Crystal record: TiNb2CN2 (P-6m2)

This crystal was built from TaNb2CN2 (P-6m2; itself made from NbN by substitution) by replacing Ta by Ti.

Method
The DFT code relaxed the cell in PBEsol, with the DFT code's soft PAW datasets, plane waves to 420 eV, Gaussian smearing of 0.1 eV. A copy was also relaxed with the machine-learned potential SevenNet-l3i5.

Computing times, on virtual CPUs of a shared Intel Xeon (Granite Rapids) server
Method | k-points | One run
PBEsol | 15×15×5 | 40 s on 1 CPU
r2SCAN | 15×15×5 | 25 s on 1 CPU
SevenNet-l3i5 | n/a | under 1 s on 1 CPU
One run is the wall time to compute the 6-atom cell from scratch, at fixed geometry with those k-points, plus any analysis of its bands, orbitals and charges, which differs between methods.

The formation energy's elemental references include diamond-cubic C. The plasma energy is the unscreened one, from the bands' slopes on the Fermi surface, which was sampled on a fine grid of its own, and not on the k-mesh. It is not the plasmon's energy, which is shifted by transitions between bands. Among metals that have been measured, Drude fits to optical data mostly come within 10% of such values for simple and noble metals. They are up to about 40% lower for transition metals and their compounds, and lower still for strongly correlated ones. The mean over directions is a root mean square. The resistivity is only the part that phonons cause in a perfect, ordered crystal, by the Boltzmann equation with harmonic phonons and no thermal expansion. In tests, half of 39 compounds measured 1.2 to 2 times PBEsol's, in part from their defects. A third measured more, carbides often several times as much, and a few somewhat less. The mean over directions is the inverse of the mean conductivity, and is near a polycrystal's value.

Structure
The crystal is hexagonal, P-6m2 (No. 187), with a = 2.950 Å, c = 8.364 Å. Its sites are C 1e (2/3, 1/3, 0); N 2i (2/3, 1/3, 0.342); Nb 2g (0, 0, 0.170); Ti 1b (0, 0, 1/2).

Properties
Method | Formation energy (eV/atom) | Volume per atom (Å³) | Resistivity from phonons at 300 K (mean over directions), in μΩ cm | Drude plasma energy (mean over directions), in eV
PBEsol | −1.048 | 10.50 | 33.3 | 4.23
SevenNet-l3i5 | −0.860 | 11.16 | n/a | n/a

It has no band gap in PBEsol, and the states at the Fermi level are mainly Nb d and Ti d.

Stability
At 0 K, PBEsol finds no imaginary vibration in a supercell of 108 atoms.